Relaxed structures: Zn8S5Se3

In Zn8S5Se3, one Zn atom in 16 (site 4 of 5) was replaced by Li, Al or Ga. All runs used one cell of 32 atoms, in which the atoms and the lattice relaxed.

Li substituting for Zn (site 4 of 5) in Zn8S5Se3 (Pmm2), 1 in 16, relaxed in r2SCAN:
32
Lattice="-3.8808 -0.0029 -5.4868 3.8808 -0.0029 -5.4868 0 -15.5554 -0.0081" pbc="T T T"
Zn 0 -1.864 -10.958
Li 0 -13.685 -10.946
Zn -1.971 -11.873 -8.172
Zn 1.971 -11.873 -8.172
Zn -1.941 -3.713 -8.187
Zn 1.941 -3.713 -8.187
S 0 -15.549 -6.862
S 0 -11.807 -6.866
Se 0 -7.788 -6.855
S 0 -3.762 -6.863
Zn 0 -9.894 -5.571
Zn 0 -5.695 -5.578
Zn 0 -13.687 -5.391
Zn 0 -1.854 -5.448
S -1.917 -13.681 -4.089
S 1.917 -13.681 -4.089
Se -1.948 -9.832 -4.121
Se 1.948 -9.832 -4.121
Se -1.942 -5.728 -4.116
Se 1.942 -5.728 -4.116
S -1.947 -1.883 -4.124
S 1.947 -1.883 -4.124
Zn -1.942 -7.79 -2.833
Zn 1.942 -7.79 -2.833
Zn -1.906 -15.535 -2.707
Zn 1.906 -15.535 -2.707
S 0 -11.734 -1.391
Se 0 -7.76 -1.377
S 0 -3.775 -1.383
S 0 -0.046 -1.382
Zn 0 -9.862 -0.11
Zn 0 -5.688 -0.09

Li substituting for Zn (site 4 of 5) in Zn8S5Se3 (Pmm2), 1 in 16, relaxed in PBEsol:
32
Lattice="-3.8562 -0.0024 -5.456 3.8562 -0.0024 -5.456 0 -15.4544 -0.0068" pbc="T T T"
Li 0 -13.596 -10.884
Zn 0 -1.852 -10.896
Zn -1.958 -11.798 -8.124
Zn 1.958 -11.798 -8.124
Zn -1.929 -3.684 -8.14
Zn 1.929 -3.684 -8.14
S 0 -15.446 -6.825
S 0 -11.736 -6.827
Se 0 -7.738 -6.812
S 0 -3.732 -6.825
Zn 0 -9.833 -5.539
Zn 0 -5.654 -5.548
Zn 0 -13.599 -5.359
Zn 0 -1.84 -5.418
S -1.91 -13.594 -4.07
S 1.91 -13.594 -4.07
Se -1.937 -9.773 -4.094
Se 1.937 -9.773 -4.094
Se -1.929 -5.687 -4.09
Se 1.929 -5.687 -4.09
S -1.935 -1.867 -4.102
S 1.935 -1.867 -4.102
Zn -1.93 -7.739 -2.816
Zn 1.93 -7.739 -2.816
Zn -1.895 -15.434 -2.691
Zn 1.895 -15.434 -2.691
S 0 -11.665 -1.381
Se 0 -7.71 -1.366
S 0 -3.747 -1.375
S 0 -0.042 -1.375
Zn 0 -9.8 -0.109
Zn 0 -5.649 -0.089

Al substituting for Zn (site 4 of 5) in Zn8S5Se3 (Pmm2), 1 in 16, relaxed in r2SCAN:
32
Lattice="-3.932 0.002 -5.4726 3.932 0.002 -5.4726 0 -15.5715 0.0056" pbc="T T T"
Al 0 -13.683 -10.881
Zn 0 -1.895 -10.864
Zn -1.928 -11.814 -8.162
Zn 1.928 -11.814 -8.162
Zn -1.929 -0.013 -8.175
Zn 1.929 -0.013 -8.175
Zn -1.967 -3.744 -8.143
Zn 1.967 -3.744 -8.143
S 0 -11.802 -6.844
Se 0 -7.779 -6.847
S 0 -3.764 -6.847
S 0 -0.005 -6.838
Zn 0 -9.848 -5.551
Zn 0 -5.703 -5.54
Zn 0 -13.685 -5.442
Zn 0 -1.899 -5.428
S -2.007 -13.692 -4.144
S 2.007 -13.692 -4.144
Se -1.958 -9.839 -4.107
Se 1.958 -9.839 -4.107
Se -1.966 -5.726 -4.109
Se 1.966 -5.726 -4.109
S -1.958 -1.879 -4.099
S 1.958 -1.879 -4.099
Zn -1.965 -7.773 -2.795
Zn 1.965 -7.773 -2.795
S 0 -11.87 -1.357
Se 0 -7.797 -1.368
S 0 -3.744 -1.365
S 0 -15.515 -1.337
Zn 0 -5.702 -0.07
Zn 0 -9.859 -0.048

Al substituting for Zn (site 4 of 5) in Zn8S5Se3 (Pmm2), 1 in 16, relaxed in PBEsol:
32
Lattice="-3.9065 0.0027 -5.445 3.9065 0.0027 -5.445 0 -15.4783 0.0077" pbc="T T T"
Al 0 -13.599 -10.82
Zn 0 -1.88 -10.808
Zn -1.919 -11.743 -8.118
Zn 1.919 -11.743 -8.118
Zn -1.954 -3.718 -8.099
Zn 1.954 -3.718 -8.099
Zn -1.92 -0.015 -8.131
Zn 1.92 -0.015 -8.131
S 0 -11.731 -6.81
Se 0 -7.731 -6.811
S 0 -3.738 -6.812
S 0 -0.008 -6.804
Zn 0 -9.79 -5.524
Zn 0 -5.664 -5.513
Zn 0 -13.605 -5.424
Zn 0 -1.888 -5.397
S -1.974 -13.613 -4.112
S 1.974 -13.613 -4.112
Se -1.945 -9.779 -4.085
Se 1.945 -9.779 -4.085
Se -1.953 -5.688 -4.087
Se 1.953 -5.688 -4.087
S -1.945 -1.87 -4.079
S 1.945 -1.87 -4.079
Zn -1.952 -7.725 -2.781
Zn 1.952 -7.725 -2.781
S 0 -11.787 -1.357
Se 0 -7.747 -1.359
S 0 -3.72 -1.358
S 0 -15.437 -1.334
Zn 0 -5.664 -0.071
Zn 0 -9.801 -0.049

Ga substituting for Zn (site 4 of 5) in Zn8S5Se3 (Pmm2), 1 in 16, relaxed in r2SCAN:
32
Lattice="-3.9124 0.0013 -5.507 3.9124 0.0013 -5.507 0 -15.609 0.0038" pbc="T T T"
Zn 0 -1.943 -10.962
Ga 0 -13.708 -10.906
Zn -1.967 -11.819 -8.206
Zn 1.967 -11.819 -8.206
Zn -1.958 -3.759 -8.212
Zn 1.958 -3.759 -8.212
Zn -1.968 -0.038 -8.218
Zn 1.968 -0.038 -8.218
S 0 -11.831 -6.898
Se 0 -7.801 -6.895
S 0 -3.776 -6.895
S 0 -0.008 -6.888
Zn 0 -9.881 -5.591
Zn 0 -5.721 -5.589
Zn 0 -13.718 -5.493
Zn 0 -1.901 -5.473
S -1.844 -13.729 -4.052
S 1.844 -13.729 -4.052
Se -1.955 -9.847 -4.143
Se 1.955 -9.847 -4.143
Se -1.956 -5.742 -4.144
Se 1.956 -5.742 -4.144
S -1.955 -1.901 -4.135
S 1.955 -1.901 -4.135
Zn -1.956 -7.793 -2.827
Zn 1.956 -7.793 -2.827
S 0 -11.751 -1.385
Se 0 -7.777 -1.395
S 0 -3.792 -1.391
S 0 -0.075 -1.371
Zn 0 -9.825 -0.071
Zn 0 -5.72 -0.08

Ga substituting for Zn (site 4 of 5) in Zn8S5Se3 (Pmm2), 1 in 16, relaxed in PBEsol:
32
Lattice="-3.8883 0.0011 -5.4758 3.8883 0.0011 -5.4758 0 -15.5188 0.0032" pbc="T T T"
Zn 0 -1.928 -10.899
Ga 0 -13.631 -10.849
Zn -1.951 -11.755 -8.16
Zn 1.951 -11.755 -8.16
Zn -1.946 -3.735 -8.163
Zn 1.946 -3.735 -8.163
Zn -1.952 -0.04 -8.171
Zn 1.952 -0.04 -8.171
S 0 -11.764 -6.858
Se 0 -7.755 -6.854
S 0 -3.751 -6.856
S 0 -0.01 -6.848
Zn 0 -9.825 -5.56
Zn 0 -5.684 -5.558
Zn 0 -13.641 -5.465
Zn 0 -1.891 -5.439
Se -1.942 -9.791 -4.118
Se 1.942 -9.791 -4.118
Se -1.945 -5.706 -4.119
Se 1.945 -5.706 -4.119
S -1.943 -1.89 -4.113
S 1.943 -1.89 -4.113
S -1.839 -13.652 -4.034
S 1.839 -13.652 -4.034
Zn -1.944 -7.747 -2.812
Zn 1.944 -7.747 -2.812
S 0 -11.69 -1.378
Se 0 -7.732 -1.385
S 0 -3.766 -1.384
S 0 -0.072 -1.364
Zn 0 -9.773 -0.071
Zn 0 -5.682 -0.081
